Relaxed structures: Sc2InN3

One point defect at a time was put into strained Sc2InN3: N vacancy (next to 6 Sc); Sc vacancy; N interstitial. The perfect cell has 24 atoms. Its lattice was held, and the atoms relaxed.

A neutral N vacancy (next to 6 Sc) in Sc2InN3 (P-3m1), under +3% of biaxial strain in the (0001) plane ({111} on the underlying cubic axes), 24-atom cell, relaxed in LDA:
{"group": "P-3m1", "cell": {"a": 6.574, "c": 7.568}, "sites": [["In", "1b", 0, 0, 0.5], ["In", "3f", 0, 0.5, 0.5], ["N", "2d", "1/3", "2/3", 0.3234], ["N", "3e", 0, 0.5, 0], ["N", "6i", 0.1655, 0.331, 0.6766], ["Sc", "2d", "1/3", "2/3", 0.8372], ["Sc", "6i", 0.1731, 0.3461, 0.1702]]}

A neutral Sc vacancy in Sc2InN3 (P-3m1), under +3% of biaxial strain in the (0001) plane ({111} on the underlying cubic axes), 24-atom cell, relaxed in LDA:
{"group": "P3m1", "cell": {"a": 6.574, "c": 7.568}, "sites": [["In", "1c", "2/3", "1/3", 0.4905], ["In", "3d", 0.1621, 0.3242, 0.5103], ["N", "1a", 0, 0, 0.3192], ["N", "1b", "1/3", "2/3", 0.6795], ["N", "1c", "2/3", "1/3", 0.9973], ["N", "3d", 0.178, 0.356, 0.0124], ["N", "3d", 0.3526, 0.1763, 0.6663], ["N", "3d", 0.5008, 0.0016, 0.3242], ["Sc", "1b", "1/3", "2/3", 0.1722], ["Sc", "3d", 0.0008, 0.5004, 0.8337], ["Sc", "3d", 0.3241, 0.162, 0.1556]]}

A neutral N interstitial in Sc2InN3 (P-3m1), under +3% of biaxial strain in the (0001) plane ({111} on the underlying cubic axes), 24-atom cell, spin-polarized, relaxed in LDA:
25
Lattice="6.5742 0 0 -3.2871 5.6934 0 0 0 7.5675" pbc="T T T"
N -1.9 3.365 0.043
N -1.256 2.253 0.057
N 1.709 2.809 0.05
N -3.221 5.655 0.05
N 0.066 5.655 0.05
Sc 3.444 1.913 1.23
Sc 1.731 4.719 1.326
Sc 0.233 1.805 1.377
Sc -1.542 4.875 1.375
N 1.798 0.96 2.52
N 0.06 3.753 2.452
N 3.35 3.774 2.547
N 5.011 0.897 2.55
In -1.578 2.809 3.834
In 1.709 2.809 3.834
In -3.221 5.655 3.834
In 0.066 5.655 3.834
N 0.069 1.843 5.121
N -1.592 4.721 5.118
N 1.621 4.658 5.148
N 3.358 1.864 5.216
Sc 4.96 0.743 6.293
Sc 1.688 0.899 6.342
Sc 3.186 3.812 6.291
Sc -0.025 3.704 6.438
